Sc4As3Se (Cmmm)

This crystal was modelled from Sc4As3S (Cmmm) by replacing S by Se.

How was it computed?
We optimised the atoms and lattice with plane-wave r2SCAN in our DFT code, keeping the symmetry. For comparison we relaxed it with PBEsol (our DFT code) and the machine-learned potential PET-MAD-S 1.6.

Computing times, on virtual CPUs of a shared AMD EPYC server
Method | k-points | One run
r2SCAN (our DFT code) | 7×7×11 | 91 s on 1 CPU
PBEsol (our DFT code) | 7×7×11 | 48 s on 1 CPU
MS0 (VASP) | 7×7×11 | not given
r2SCAN+rVV10 (VASP) | 7×7×11 | not given
HSE06 (our DFT code) | 6×6×9 | 74 s on 8 CPUs
HISS+SOC (our DFT code) | 6×6×9 | 3.8 min on 16 CPUs
PET-MAD-S 1.6 | n/a | under 1 s on 1 CPU
One run is the wall time to compute the 8-atom cell from scratch, at fixed geometry with those k-points, plus any analysis of its bands, orbitals and charges, which differs between methods.

The resistivity is only the part that phonons cause in a perfect, ordered crystal, by the Boltzmann equation with harmonic phonons and no thermal expansion. In tests, half of 74 compounds measured 1.1 to 2 times r2SCAN's value, or 1.2 to 2.1 times PBEsol's, in part from their defects. A quarter measured more, carbides often several times as much, and a few about a third less than was computed. The mean over directions is the inverse of the mean conductivity, and is near a polycrystal's value.

Where are the atoms?
Orthorhombic, Cmmm (No. 65), with a = 7.744 Å, b = 10.937 Å, c = 3.866 Å
Se 2d (0, 0, 1/2)
Sc 4g (0.258, 0, 0), 4j (0, 0.2533, 1/2)
As 2c (0, 1/2, 1/2), 4e (1/4, 1/4, 0)

What does the calculation predict?
Property | Method and value
Formation energy (eV/atom) | r2SCAN gives −1.723, PBEsol gives −1.531, PET-MAD-S 1.6 gives −1.697
Volume per atom (Å³) | r2SCAN gives 20.46, PBEsol gives 19.76, PET-MAD-S 1.6 gives 20.51
Resistivity from phonons at 300 K (mean over directions), in μΩ cm | r2SCAN gives 16.6, PBEsol gives 16.2
Bulk modulus (GPa) | PBEsol gives 93, PET-MAD-S 1.6 gives 83

It has no band gap in r2SCAN, and the states at the Fermi level are mainly Sc d. It has none in HSE06 or HISS+SOC either.

What is known of its stability?
At 0 K, r2SCAN finds no imaginary vibration in a supercell of 128 atoms.